Relaxed structures: W2Se3Te

In W2Se3Te, one Te atom in 4 was replaced by P, As or I. All runs used one cell of 24 atoms, in which the atoms and the lattice relaxed.

P substituting for Te in W2Se3Te (P3m1), 1 in 4, spin-polarized, relaxed in PBE+D3(BJ):
{"group": "P3m1", "cell": {"a": 6.635, "c": 12.902}, "sites": [["P", "1a", 0, 0, 0.1334], ["Se", "1a", 0, 0, 0.3925], ["Se", "1b", "1/3", "2/3", 0.6176], ["Se", "1b", "1/3", "2/3", 0.8758], ["Se", "3d", 0.3311, 0.1656, 0.8765], ["Se", "3d", 0.3341, 0.1671, 0.6174], ["Se", "3d", 0.5006, 0.0012, 0.3838], ["Te", "3d", 0.5008, 0.0015, 0.1106], ["W", "1a", 0, 0, 0.7462], ["W", "1b", "1/3", "2/3", 0.2579], ["W", "3d", 0.318, 0.159, 0.2567], ["W", "3d", 0.5003, 0.0006, 0.7472]]}

As substituting for Te in W2Se3Te (P3m1), 1 in 4, relaxed in PBE+D3(BJ):
{"group": "P3m1", "cell": {"a": 6.642, "c": 12.933}, "sites": [["As", "1a", 0, 0, 0.1201], ["Se", "1a", 0, 0, 0.3926], ["Se", "1b", "1/3", "2/3", 0.6177], ["Se", "1b", "1/3", "2/3", 0.8754], ["Se", "3d", 0.3321, 0.1661, 0.8759], ["Se", "3d", 0.3338, 0.1669, 0.6177], ["Se", "3d", 0.5011, 0.0022, 0.3848], ["Te", "3d", 0.5004, 0.0009, 0.1127], ["W", "1a", 0, 0, 0.7464], ["W", "1b", "1/3", "2/3", 0.2594], ["W", "3d", 0.3182, 0.1591, 0.2583], ["W", "3d", 0.5002, 0.0004, 0.7468]]}

I substituting for Te in W2Se3Te (P3m1), 1 in 4, relaxed in PBE+D3(BJ):
{"group": "P3m1", "cell": {"a": 6.649, "c": 13.039}, "sites": [["I", "1a", 0, 0, 0.1092], ["Se", "1a", 0, 0, 0.3879], ["Se", "1b", "1/3", "2/3", 0.6184], ["Se", "1b", "1/3", "2/3", 0.8746], ["Se", "3d", 0.3334, 0.1667, 0.8744], ["Se", "3d", 0.3335, 0.1667, 0.6184], ["Se", "3d", 0.501, 0.0019, 0.3879], ["Te", "3d", 0.0007, 0.5003, 0.1128], ["W", "1a", 0, 0, 0.7465], ["W", "1b", "1/3", "2/3", 0.2606], ["W", "3d", 0.0002, 0.5001, 0.7465], ["W", "3d", 0.3335, 0.1667, 0.2609]]}
